Relaxed structures: PtMo2Se2Te4

Biaxial strain was applied to PtMo2Se2Te4 in the (0001) plane. Positive strain is tensile. Indices refer to the conventional cell of the ordered crystal (P-6m2). The atoms and the rest of the lattice relaxed, so that the only stress is the imposed one.

PtMo2Se2Te4 (P-6m2), relaxed in rev-vdW-DF2 (Quantum ESPRESSO):
{"group": "P-6m2", "cell": {"a": 3.559, "c": 20.575}, "sites": [["Mo", "2h", "1/3", "2/3", 0.311], ["Pt", "1a", 0, 0, 0], ["Se", "2h", "1/3", "2/3", 0.0743], ["Te", "2g", 0, 0, 0.2229], ["Te", "2g", 0, 0, 0.3991]]}

PtMo2Se2Te4 (P-6m2), -2% biaxial strain in the (0001) plane, relaxed in r2SCAN+rVV10 (VASP):
{"group": "P-6m2", "cell": {"a": 3.486, "c": 21.159}, "sites": [["Mo", "2h", "1/3", "2/3", 0.314], ["Pt", "1a", 0, 0, 0], ["Se", "2h", "1/3", "2/3", 0.0732], ["Te", "2g", 0, 0, 0.228], ["Te", "2g", 0, 0, 0.4]]}

PtMo2Se2Te4 (P-6m2), -2% biaxial strain in the (0001) plane, relaxed in rev-vdW-DF2 (Quantum ESPRESSO):
{"group": "P-6m2", "cell": {"a": 3.488, "c": 20.832}, "sites": [["Mo", "2h", "1/3", "2/3", 0.3119], ["Pt", "1a", 0, 0, 0], ["Se", "2h", "1/3", "2/3", 0.0755], ["Te", "2g", 0, 0, 0.2235], ["Te", "2g", 0, 0, 0.4002]]}

PtMo2Se2Te4 (P-6m2), -1% biaxial strain in the (0001) plane, relaxed in r2SCAN+rVV10 (VASP):
{"group": "P-6m2", "cell": {"a": 3.522, "c": 21.01}, "sites": [["Mo", "2h", "1/3", "2/3", 0.3133], ["Pt", "1a", 0, 0, 0], ["Se", "2h", "1/3", "2/3", 0.0727], ["Te", "2g", 0, 0, 0.2273], ["Te", "2g", 0, 0, 0.3993]]}

PtMo2Se2Te4 (P-6m2), -1% biaxial strain in the (0001) plane, relaxed in rev-vdW-DF2 (Quantum ESPRESSO):
{"group": "P-6m2", "cell": {"a": 3.524, "c": 20.703}, "sites": [["Mo", "2h", "1/3", "2/3", 0.3115], ["Pt", "1a", 0, 0, 0], ["Se", "2h", "1/3", "2/3", 0.0749], ["Te", "2g", 0, 0, 0.2232], ["Te", "2g", 0, 0, 0.3997]]}

PtMo2Se2Te4 (P-6m2), +1% biaxial strain in the (0001) plane, relaxed in r2SCAN+rVV10 (VASP):
{"group": "P-6m2", "cell": {"a": 3.593, "c": 20.673}, "sites": [["Mo", "2h", "1/3", "2/3", 0.3117], ["Pt", "1a", 0, 0, 0], ["Se", "2h", "1/3", "2/3", 0.0716], ["Te", "2g", 0, 0, 0.2256], ["Te", "2g", 0, 0, 0.3978]]}

PtMo2Se2Te4 (P-6m2), +1% biaxial strain in the (0001) plane, relaxed in rev-vdW-DF2 (Quantum ESPRESSO):
{"group": "P-6m2", "cell": {"a": 3.595, "c": 20.441}, "sites": [["Mo", "2h", "1/3", "2/3", 0.3105], ["Pt", "1a", 0, 0, 0], ["Se", "2h", "1/3", "2/3", 0.0737], ["Te", "2g", 0, 0, 0.2225], ["Te", "2g", 0, 0, 0.3986]]}

PtMo2Se2Te4 (P-6m2), +2% biaxial strain in the (0001) plane, relaxed in r2SCAN+rVV10 (VASP):
{"group": "P-6m2", "cell": {"a": 3.629, "c": 20.515}, "sites": [["Mo", "2h", "1/3", "2/3", 0.3109], ["Pt", "1a", 0, 0, 0], ["Se", "2h", "1/3", "2/3", 0.0711], ["Te", "2g", 0, 0, 0.2248], ["Te", "2g", 0, 0, 0.3971]]}

PtMo2Se2Te4 (P-6m2), +2% biaxial strain in the (0001) plane, relaxed in rev-vdW-DF2 (Quantum ESPRESSO):
{"group": "P-6m2", "cell": {"a": 3.63, "c": 20.298}, "sites": [["Mo", "2h", "1/3", "2/3", 0.3099], ["Pt", "1a", 0, 0, 0], ["Se", "2h", "1/3", "2/3", 0.0731], ["Te", "2g", 0, 0, 0.2219], ["Te", "2g", 0, 0, 0.3979]]}

PtMo2Se2Te4 (P-6m2), +2% biaxial strain in the (0001) plane, other dimensions held, relaxed in r2SCAN+rVV10 (VASP) (doubtful: two programs disagree under rev-vdW-DF2):
{"group": "P-6m2", "cell": {"a": 3.629, "c": 20.831}, "sites": [["Mo", "2h", "1/3", "2/3", 0.3103], ["Pt", "1a", 0, 0, 0], ["Se", "2h", "1/3", "2/3", 0.0701], ["Te", "2g", 0, 0, 0.2253], ["Te", "2g", 0, 0, 0.3952]]}

PtMo2Se2Te4 (P-6m2), +2% biaxial strain in the (0001) plane, other dimensions held, relaxed in rev-vdW-DF2 (Quantum ESPRESSO) (doubtful: two programs disagree under rev-vdW-DF2):
{"group": "P-6m2", "cell": {"a": 3.63, "c": 20.561}, "sites": [["Mo", "2h", "1/3", "2/3", 0.3095], ["Pt", "1a", 0, 0, 0], ["Se", "2h", "1/3", "2/3", 0.0723], ["Te", "2g", 0, 0, 0.2225], ["Te", "2g", 0, 0, 0.3965]]}
